Relaxed structures: Zn2SnGeO6

In Zn2SnGeO6, one Ge atom in 4 was replaced by Si or Ga. All runs used one cell of 40 atoms, in which the atoms and the lattice relaxed.

Si substituting for Ge in Zn2SnGeO6 (R3), 1 in 4, relaxed in PBE (VASP):
{"group": "R3", "cell": {"a": 10.398, "c": 13.693}, "sites": [["Ge", "9b", 0.0007, 0.5004, 0.0006], ["O", "9b", 0.0003, 0.6853, 0.2627], ["O", "9b", 0.0196, 0.159, 0.9332], ["O", "9b", 0.0234, 0.84, 0.424], ["O", "9b", 0.0257, 0.3409, 0.4263], ["O", "9b", 0.1462, 0.1344, 0.0877], ["O", "9b", 0.1485, 0.4804, 0.9303], ["O", "9b", 0.1583, 0.684, 0.425], ["O", "9b", 0.166, 0.0166, 0.5979], ["Si", "3a", 0, 0, 0.0013], ["Sn", "3a", 0, 0, 0.4972], ["Sn", "9b", 0.1663, 0.8329, 0.831], ["Zn", "3a", 0, 0, 0.2186], ["Zn", "3a", 0, 0, 0.717], ["Zn", "9b", 0.0042, 0.5024, 0.7173], ["Zn", "9b", 0.1673, 0.3377, 0.5564]]}
